Relaxed structures: HfZr3O8

Biaxial strain was applied to HfZr3O8 in the (001) plane. Positive strain is tensile. The atoms and the rest of the lattice relaxed, so that the only stress is the imposed one.

HfZr3O8 (P-42m), -1% biaxial strain in the (001) plane, relaxed in PBEsol (VASP) (doubtful: the result may have an error that comes from the set-up or the analysis):
{"group": "P-42m", "cell": {"a": 5.01, "c": 5.188}, "sites": [["Hf", "1a", 0, 0, 0], ["O", "4n", 0.2473, 0.2473, 0.7974], ["O", "4n", 0.2518, 0.2518, 0.2953], ["Zr", "1d", 0.5, 0.5, 0], ["Zr", "2f", 0, 0.5, 0.5]]}

HfZr3O8 (P-42m), -1% biaxial strain in the (001) plane, relaxed in LDA (SIESTA) (doubtful: the result may have an error that comes from the set-up or the analysis):
{"group": "P-42m", "cell": {"a": 4.978, "c": 5.122}, "sites": [["Hf", "1a", 0, 0, 0], ["O", "4n", 0.2447, 0.2447, 0.7908], ["O", "4n", 0.2559, 0.2559, 0.289], ["Zr", "1d", 0.5, 0.5, 0], ["Zr", "2f", 0, 0.5, 0.5]]}

HfZr3O8 (P-42m), +1% biaxial strain in the (001) plane, relaxed in PBEsol (VASP) (doubtful: the result may have an error that comes from the set-up or the analysis):
{"group": "P-42m", "cell": {"a": 5.111, "c": 5.143}, "sites": [["Hf", "1a", 0, 0, 0], ["O", "4n", 0.2461, 0.2461, 0.7998], ["O", "4n", 0.2539, 0.2539, 0.2979], ["Zr", "1d", 0.5, 0.5, 0], ["Zr", "2f", 0, 0.5, 0.5]]}

HfZr3O8 (P-42m), +1% biaxial strain in the (001) plane, relaxed in LDA (SIESTA):
{"group": "P-42m", "cell": {"a": 5.079, "c": 5.022}, "sites": [["Hf", "1a", 0, 0, 0], ["O", "4n", 0.2238, 0.2238, 0.7604], ["O", "4n", 0.2788, 0.2788, 0.2677], ["Zr", "1d", 0.5, 0.5, 0], ["Zr", "2f", 0, 0.5, 0.5]]}

HfZr3O8 (P-42m), +2% biaxial strain in the (001) plane, relaxed in PBEsol (VASP) (doubtful):
{"group": "P-42m", "cell": {"a": 5.162, "c": 5.122}, "sites": [["Hf", "1a", 0, 0, 0], ["O", "4n", 0.2447, 0.2447, 0.8008], ["O", "4n", 0.2564, 0.2564, 0.2992], ["Zr", "1d", 0.5, 0.5, 0], ["Zr", "2f", 0, 0.5, 0.5]]}

HfZr3O8 (P-42m), +2% biaxial strain in the (001) plane, relaxed in LDA (SIESTA):
{"group": "P-42m", "cell": {"a": 5.129, "c": 4.997}, "sites": [["Hf", "1a", 0, 0, 0], ["O", "4n", 0.2199, 0.2199, 0.7549], ["O", "4n", 0.2815, 0.2815, 0.2643], ["Zr", "1d", 0.5, 0.5, 0], ["Zr", "2f", 0, 0.5, 0.5]]}

HfZr3O8 (P-42m), +2% biaxial strain in the (001) plane, other dimensions held, relaxed in PBEsol (VASP) (doubtful: the result may have an error that comes from the set-up or the analysis):
{"group": "P-42m", "cell": {"a": 5.162, "c": 5.164}, "sites": [["Hf", "1a", 0, 0, 0], ["O", "4n", 0.246, 0.246, 0.804], ["O", "4n", 0.2542, 0.2542, 0.3021], ["Zr", "1d", 0.5, 0.5, 0], ["Zr", "2f", 0, 0.5, 0.5]]}

HfZr3O8 (P-42m), +2% biaxial strain in the (001) plane, other dimensions held, relaxed in LDA (SIESTA):
{"group": "P-42m", "cell": {"a": 5.129, "c": 5.095}, "sites": [["Hf", "1a", 0, 0, 0], ["O", "4n", 0.2198, 0.2198, 0.7589], ["O", "4n", 0.2831, 0.2831, 0.2686], ["Zr", "1d", 0.5, 0.5, 0], ["Zr", "2f", 0, 0.5, 0.5]]}
